Computed properties of Fe4RhCo3 (P4/mmm)

The starting structure is that of CoFe (Pm-3m), with 1/4 of the Co replaced by Rh in one ordered arrangement.

How was it computed?
The geometry is from PBEsol (420 eV cutoff) under symmetry constraints. Values from the machine-learned potential MACE-MPA-0 and r2SCAN follow a separate relaxation.

Computing times, on virtual CPUs of a shared Intel Xeon (Granite Rapids) server
Method | k-points | One run
PBEsol | 9×9×7 | 2.4 min on 2 CPUs
r2SCAN | 9×9×7 | 1.7 min on 4 CPUs
MACE-MPA-0 | n/a | under 1 s on 1 CPU
One run is the wall time to compute the 8-atom cell from scratch, at fixed geometry with those k-points, plus any analysis of its bands, orbitals and charges, which differs between methods.

The density of states is a broadened average over interpolated bands, and can be 20% or more from the value at the Fermi level itself. Bulk Fe4RhCo3 was computed with parallel spins. At its relaxed geometry under PBEsol, one antiparallel start ends about 70 meV per magnetic atom higher, and no other order was tried.

What does the calculation predict?
Property | Method and value
Formation energy (eV/atom) | PBEsol gives 0.006, MACE-MPA-0 gives −0.040, r2SCAN gives −0.214
Spin moment per atom (μB) | PBEsol gives 2.18, r2SCAN gives 2.36
Volume per atom (Å³) | PBEsol gives 11.54, MACE-MPA-0 gives 12.22, r2SCAN gives 11.99
Bulk modulus (GPa) | PBEsol gives 220, MACE-MPA-0 gives 212
Density of states at E_F (states/eV per atom) | PBEsol gives 0.81, r2SCAN gives 0.46

It has no band gap in PBEsol, and the states at the Fermi level are mainly Fe d and Co d.

What is known of its stability?
At 0 K, PBEsol finds no imaginary vibration at the zone centre.

Where are the atoms?
data_Fe4RhCo3
_symmetry_space_group_name_H-M 'P4/mmm'
_symmetry_Int_Tables_number 123
_cell_length_a 4.014
_cell_length_b 4.014
_cell_length_c 5.728
_cell_angle_alpha 90
_cell_angle_beta 90
_cell_angle_gamma 90
loop_
_atom_site_label
_atom_site_fract_x
_atom_site_fract_y
_atom_site_fract_z
Fe1 0 0.5 0.2396
Co1 0.5 0.5 0
Co2 0 0 0
Co3 0 0 0.5
Rh1 0.5 0.5 0.5